Relaxed structures: Al3PSb2

Hydrostatic pressure was applied to Al3PSb2. The atoms and the lattice relaxed at each pressure.

Al3PSb2 (P3m1), at 1.5 GPa, relaxed in PBEsol (Quantum ESPRESSO):
{"group": "P3m1", "cell": {"a": 4.153, "c": 10.215}, "sites": [["Al", "1a", 0, 0, 0.0209], ["Al", "1b", "1/3", "2/3", 0.3137], ["Al", "1c", "2/3", "1/3", 0.6674], ["P", "1a", 0, 0, 0.2517], ["Sb", "1b", "1/3", "2/3", 0.5718], ["Sb", "1c", "2/3", "1/3", 0.9245]]}

Al3PSb2 (P3m1), at 1.5 GPa, relaxed in r2SCAN (VASP):
{"group": "P3m1", "cell": {"a": 4.17, "c": 10.26}, "sites": [["Al", "1a", 0, 0, 0.0209], ["Al", "1b", "1/3", "2/3", 0.314], ["Al", "1c", "2/3", "1/3", 0.6674], ["P", "1a", 0, 0, 0.2509], ["Sb", "1b", "1/3", "2/3", 0.5721], ["Sb", "1c", "2/3", "1/3", 0.9247]]}

Al3PSb2 (P3m1), at 3 GPa, relaxed in PBEsol (Quantum ESPRESSO):
{"group": "P3m1", "cell": {"a": 4.123, "c": 10.148}, "sites": [["Al", "1a", 0, 0, 0.0213], ["Al", "1b", "1/3", "2/3", 0.3133], ["Al", "1c", "2/3", "1/3", 0.6675], ["P", "1a", 0, 0, 0.2523], ["Sb", "1b", "1/3", "2/3", 0.5713], ["Sb", "1c", "2/3", "1/3", 0.9244]]}

Al3PSb2 (P3m1), at 3 GPa, relaxed in r2SCAN (VASP):
{"group": "P3m1", "cell": {"a": 4.14, "c": 10.195}, "sites": [["Al", "1a", 0, 0, 0.0213], ["Al", "1b", "1/3", "2/3", 0.3137], ["Al", "1c", "2/3", "1/3", 0.6675], ["P", "1a", 0, 0, 0.2514], ["Sb", "1b", "1/3", "2/3", 0.5717], ["Sb", "1c", "2/3", "1/3", 0.9245]]}

Al3PSb2 (P3m1), at 4.5 GPa, relaxed in PBEsol (Quantum ESPRESSO):
{"group": "P3m1", "cell": {"a": 4.095, "c": 10.086}, "sites": [["Al", "1a", 0, 0, 0.0217], ["Al", "1b", "1/3", "2/3", 0.313], ["Al", "1c", "2/3", "1/3", 0.6675], ["P", "1a", 0, 0, 0.2528], ["Sb", "1b", "1/3", "2/3", 0.5708], ["Sb", "1c", "2/3", "1/3", 0.9242]]}

Al3PSb2 (P3m1), at 4.5 GPa, relaxed in r2SCAN (VASP):
{"group": "P3m1", "cell": {"a": 4.113, "c": 10.135}, "sites": [["Al", "1a", 0, 0, 0.0216], ["Al", "1b", "1/3", "2/3", 0.3133], ["Al", "1c", "2/3", "1/3", 0.6676], ["P", "1a", 0, 0, 0.2519], ["Sb", "1b", "1/3", "2/3", 0.5712], ["Sb", "1c", "2/3", "1/3", 0.9243]]}
